Computed properties of RbScNb2O6 (I-42m)

This crystal was modelled from KScRu2O6 (I-42m; itself made from SrRuO3 by substitution) by replacing K by Rb, then replacing Ru by Nb.

PBEsol: plane-wave DFT (VASP), gave the structure
MACE-MPA-0: machine-learned potential, relaxed for itself

Computing times, on virtual CPUs of a shared server
Method | k-points | One run
PBEsol (VASP) | 8×8×8 | 4.8 min on 1 CPU
MACE-MPA-0 | n/a | under 1 s on 1 CPU
One run is the wall time to compute the 10-atom cell from scratch, at fixed geometry with those k-points, plus any analysis of its bands, orbitals and charges, which differs between methods.

A machine-learned potential finds that this structure, once disturbed, distorts and gains at least 60 meV per atom. The density of states is a broadened average over interpolated bands, and can be 20% or more from the value at the Fermi level itself.

Tetragonal, I-42m (No. 121), with a = 5.523 Å, c = 7.994 Å
O 8i (0.181, 0.181, 0.206), 4c (0, 1/2, 0)
Rb 2b (0, 0, 1/2)
Sc 2a (0, 0, 0)
Nb 4d (0, 1/2, 1/4)

At 0 K, MACE-MPA-0 finds it unstable, with imaginary vibration at the zone centre (down to 205i cm⁻¹).

Property | PBEsol | MACE-MPA-0
Formation energy (eV/atom) | −2.606 | −2.568
Volume per atom (Å³) | 12.19 | 12.79
Density of states at E_F (states/eV per atom) | 0.60 | n/a

It has no band gap in PBEsol, and the states at the Fermi level are mainly Nb d and Sc d.